Monoclinic Zn2MoO5 from first principles

This crystal was modelled from Ca2MoO5 (C2) by replacing Ca by Zn.

Method
We optimised the atoms and lattice with plane-wave HSE06 in VASP, keeping the symmetry. For comparison we relaxed it with r2SCAN (VASP), the machine-learned potential CHGNet 0.3.0 and PBEsol (GPAW).

Computing times, on virtual CPUs of a shared AMD EPYC server
Method | k-points | One run
HSE06 (VASP) | 4×4×3 | not given
PBEsol (GPAW) | 6×6×5 | 5.3 min on 6 CPUs
r2SCAN (VASP) | 6×6×5 | not given
HSE06+BSE (VASP) | 6×6×5 | not given
CHGNet 0.3.0 | n/a | under 1 s on 1 CPU
One run is the wall time to compute the 8-atom cell from scratch, at fixed geometry with those k-points, plus any analysis of its bands, orbitals and charges, which differs between methods. Semilocal runs correct the energies, forces and stresses of HSE06 (VASP) for a coarse k-mesh, and a single run's time leaves them out. The time of a method with +BSE in its name includes its semilocal bands and screening, but not the run whose gap it borrows.

The HSE06 k-mesh is coarse, which can put its gap about 0.05 eV off.

Structure
The crystal is monoclinic (C2). Its primitive cell in POSCAR format:
Zn2MoO5
1.0
-1.9166 -5.2282 -0.044
1.9166 -5.2282 -0.044
0 3.6816 4.9362
O Zn Mo
5 2 1
Direct
0.4959 0.5041 0
0.0635 0.0465 0.3454
0.9535 0.9365 0.6546
0.2354 0.2104 0.1406
0.7896 0.7646 0.8594
0.1819 0.1681 0.7415
0.8319 0.8181 0.2585
0.9479 0.0521 0

Zn has 5 O at 1.96 to 2.19 Å; Mo has 6 O at 1.73 to 2.10 Å.

Properties
Property | Method and value
Band gap (eV) | HSE06 gives 3.23, r2SCAN gives 1.97, PBEsol gives 1.61
Formation energy (eV/atom) | HSE06 gives −1.648, r2SCAN gives −1.799, PBEsol gives −1.620
Volume per atom (Å³) | HSE06 gives 12.29, r2SCAN gives 12.20, CHGNet 0.3.0 gives 12.76, PBEsol gives 12.09
Harmonic-mean electron mass (m_e) | PBEsol gives 2.109
Harmonic-mean hole mass (m_e) | r2SCAN gives 1.66, PBEsol gives 1.66

In HSE06 the gap is indirect. In VASP, PBEsol gives a harmonic-mean electron mass of 3.587 m_e (while in GPAW it gives 2.109 m_e). Excitons were added by the Bethe-Salpeter equation (HSE06+BSE, in VASP), on r2SCAN bands moved rigidly to the gap of HSE06. In tests, such excitons' binding energies lay 10 to 90% above those of published calculations. The ions are held still. In a polar crystal their screening weakens the real binding, at times severalfold if it is well under 1 eV. The equation's k-mesh and limited bands can put its refractive index 5% off, or 10% near the absorption edge. HSE06's gap is often 1 to 3 eV too narrow in a wide-gap crystal, and about 1 eV in a thin film, which puts the excitons too low by as much, and an index up to 15% too high. In HSE06+BSE, the lowest direct exciton's binding energy is 0.88 eV, the lowest bright exciton's energy is 3.00 eV and the mean refractive index at 589 nm is 2.43. The binding energy counts from the smallest direct gap, and that exciton is dark or weak.

Stability
At 0 K, CHGNet 0.3.0 finds it unstable, with imaginary vibration at the zone centre (down to 48i cm⁻¹).